Crystal record: Cd3SbClI2 (Pm)

The starting structure is a calculated one, made by putting other elements into a structure from the Materials Project or the Crystallography Open Database and relaxing it with the learned potential PET-OMat.

We optimised the atoms and lattice with plane-wave HSE06 in our DFT code, keeping the symmetry. We then ran AM05+SOC (VASP) on the result. For comparison we relaxed it with r2SCAN (our DFT code) and the machine-learned potential MACE-MPA-0.

Computing times, on virtual CPUs of a shared AMD EPYC server
Method | k-points | One run
HSE06 (our DFT code) | 3×5×3 | 99 s on 2 CPUs
r2SCAN (our DFT code) | 3×5×3 | 58 s on 1 CPU
AM05+SOC (VASP) | 3×5×3 | not given
rSCAN (VASP) | 3×5×3 | not given
HSE12s (our DFT code) | 2×4×2 | 1.8 min on 1 CPU
MACE-MPA-0 | n/a | under 1 s on 1 CPU
One run is the wall time to compute the 7-atom cell from scratch, at fixed geometry with those k-points, plus any analysis of its bands, orbitals and charges, which differs between methods. Semilocal runs correct the energies, forces and stresses of HSE12s (our DFT code) for a coarse k-mesh, and a single run's time leaves them out.

The formation energy's elemental references include the I2 molecule.

The crystal is monoclinic (Pm). Its primitive cell in POSCAR format:
Cd3SbClI2
1.0
7.4776 0 0.1509
0 4.7263 0
0.1246 0 7.8116
Cl Cd Sb I
1 3 1 2
Direct
0.1738 0.5 0.0689
0.9966 0 0.991
0.7441 0 0.5072
0.5247 0.5 0.0669
0.6747 0 0.1653
0.0903 0 0.6404
0.5736 0.5 0.6749

Band gap (eV): HSE06 gives 1.35, r2SCAN gives 1.05, AM05+SOC gives 0.58
Formation energy (eV/atom): HSE06 gives −0.658, r2SCAN gives −0.691, MACE-MPA-0 gives −0.596
Volume per atom (Å³): HSE06 gives 39.43, r2SCAN gives 38.45, MACE-MPA-0 gives 40.54
Bulk modulus (GPa): MACE-MPA-0 gives 13
Harmonic-mean electron mass (m_e): r2SCAN gives 0.186
Harmonic-mean hole mass (m_e): r2SCAN gives 0.26

In HSE06 the gap is direct. Local-orbital PBEsol in the program SIESTA disagrees on the volume per atom, giving 35.37 Å³.

At 0 K, HSE06 finds no imaginary vibration at the zone centre, though PBEsol in our DFT code finds a vibration that is very soft or unstable.